Relaxed structures: Ga4BAs4Sb

In Ga4BAs4Sb, every Ga atom was replaced by Al or In. Each began in the structure of Ga4BAs4Sb, and the atoms and the lattice relaxed within its symmetry.

Al4BAs4Sb (R3m), relaxed in r2SCAN (VASP):
{"group": "R3m", "cell": {"a": 3.972, "c": 49.072}, "sites": [["Al", "3a", 0, 0, 0.0005], ["Al", "3a", 0, 0, 0.2016], ["Al", "3a", 0, 0, 0.4007], ["Al", "3a", 0, 0, 0.8012], ["As", "3a", 0, 0, 0.0503], ["As", "3a", 0, 0, 0.2518], ["As", "3a", 0, 0, 0.4507], ["As", "3a", 0, 0, 0.8512], ["B", "3a", 0, 0, 0.5979], ["Sb", "3a", 0, 0, 0.6443]]}

Al4BAs4Sb (R3m), relaxed in PBEsol (VASP):
{"group": "R3m", "cell": {"a": 3.962, "c": 49.154}, "sites": [["Al", "3a", 0, 0, 0.0004], ["Al", "3a", 0, 0, 0.2019], ["Al", "3a", 0, 0, 0.4008], ["Al", "3a", 0, 0, 0.8014], ["As", "3a", 0, 0, 0.0501], ["As", "3a", 0, 0, 0.2521], ["As", "3a", 0, 0, 0.4507], ["As", "3a", 0, 0, 0.8513], ["B", "3a", 0, 0, 0.5976], ["Sb", "3a", 0, 0, 0.6438]]}

In4BAs4Sb (R3m), unstable to distortion according to a learned potential, relaxed in r2SCAN (VASP):
{"group": "R3m", "cell": {"a": 4.224, "c": 52.266}, "sites": [["As", "3a", 0, 0, 0.1479], ["As", "3a", 0, 0, 0.5496], ["As", "3a", 0, 0, 0.7458], ["As", "3a", 0, 0, 0.9514], ["B", "3a", 0, 0, 0.4017], ["In", "3a", 0, 0, 0.0012], ["In", "3a", 0, 0, 0.198], ["In", "3a", 0, 0, 0.5998], ["In", "3a", 0, 0, 0.7964], ["Sb", "3a", 0, 0, 0.3583]]}

In4BAs4Sb (R3m), unstable to distortion according to a learned potential, relaxed in PBEsol (VASP):
{"group": "R3m", "cell": {"a": 4.196, "c": 52.178}, "sites": [["As", "3a", 0, 0, 0.0485], ["As", "3a", 0, 0, 0.2545], ["As", "3a", 0, 0, 0.4504], ["As", "3a", 0, 0, 0.8522], ["B", "3a", 0, 0, 0.598], ["In", "3a", 0, 0, 0.2039], ["In", "3a", 0, 0, 0.4003], ["In", "3a", 0, 0, 0.8021], ["In", "3a", 0, 0, 0.9987], ["Sb", "3a", 0, 0, 0.6413]]}

Al4BAs4Sb (R3m), held on the lattice of Ga4BAs4Sb, relaxed in r2SCAN (VASP):
{"group": "R3m", "cell": {"a": 3.966, "c": 48.817}, "sites": [["Al", "3a", 0, 0, 0.0005], ["Al", "3a", 0, 0, 0.2015], ["Al", "3a", 0, 0, 0.4007], ["Al", "3a", 0, 0, 0.8012], ["As", "3a", 0, 0, 0.0503], ["As", "3a", 0, 0, 0.2518], ["As", "3a", 0, 0, 0.4507], ["As", "3a", 0, 0, 0.8512], ["B", "3a", 0, 0, 0.5978], ["Sb", "3a", 0, 0, 0.6443]]}

Al4BAs4Sb (R3m), held on the lattice of Ga4BAs4Sb, relaxed in PBEsol (VASP):
{"group": "R3m", "cell": {"a": 3.952, "c": 48.78}, "sites": [["Al", "3a", 0, 0, 0.1986], ["Al", "3a", 0, 0, 0.5992], ["Al", "3a", 0, 0, 0.7982], ["Al", "3a", 0, 0, 0.9996], ["As", "3a", 0, 0, 0.1487], ["As", "3a", 0, 0, 0.5493], ["As", "3a", 0, 0, 0.7479], ["As", "3a", 0, 0, 0.9498], ["B", "3a", 0, 0, 0.4026], ["Sb", "3a", 0, 0, 0.3562]]}
